Relaxed structures: TiMoN2

In TiMoN2, every Ti atom was replaced by V, Zr or Hf. Each began in the structure of TiMoN2, and the atoms and the lattice relaxed within its symmetry.

TiMoN2 (P4/mmm), unstable to distortion according to a learned potential, relaxed in PBE (VASP):
{"group": "P4/mmm", "cell": {"a": 3.031, "c": 4.309}, "sites": [["Mo", "1a", 0, 0, 0], ["N", "1b", 0, 0, 0.5], ["N", "1c", 0.5, 0.5, 0], ["Ti", "1d", 0.5, 0.5, 0.5]]}

VMoN2 (P4/mmm), spin-polarized, unstable to distortion according to a learned potential, relaxed in PBE (VASP):
{"group": "P4/mmm", "cell": {"a": 3.007, "c": 4.24}, "sites": [["Mo", "1a", 0, 0, 0], ["N", "1b", 0, 0, 0.5], ["N", "1c", 0.5, 0.5, 0], ["V", "1d", 0.5, 0.5, 0.5]]}

ZrMoN2 (P4/mmm), unstable to distortion according to a learned potential, relaxed in PBE (VASP):
{"group": "P4/mmm", "cell": {"a": 3.153, "c": 4.487}, "sites": [["Mo", "1a", 0, 0, 0], ["N", "1b", 0, 0, 0.5], ["N", "1c", 0.5, 0.5, 0], ["Zr", "1d", 0.5, 0.5, 0.5]]}

HfMoN2 (P4/mmm), unstable to distortion according to a learned potential, relaxed in PBE (VASP):
{"group": "P4/mmm", "cell": {"a": 3.131, "c": 4.465}, "sites": [["Hf", "1d", 0.5, 0.5, 0.5], ["Mo", "1a", 0, 0, 0], ["N", "1b", 0, 0, 0.5], ["N", "1c", 0.5, 0.5, 0]]}

HfMoN2 (P4/mmm), held on the lattice of TiMoN2, relaxed in PBE (VASP):
{"group": "P4/mmm", "cell": {"a": 3.031, "c": 4.309}, "sites": [["Hf", "1d", 0.5, 0.5, 0.5], ["Mo", "1a", 0, 0, 0], ["N", "1b", 0, 0, 0.5], ["N", "1c", 0.5, 0.5, 0]]}
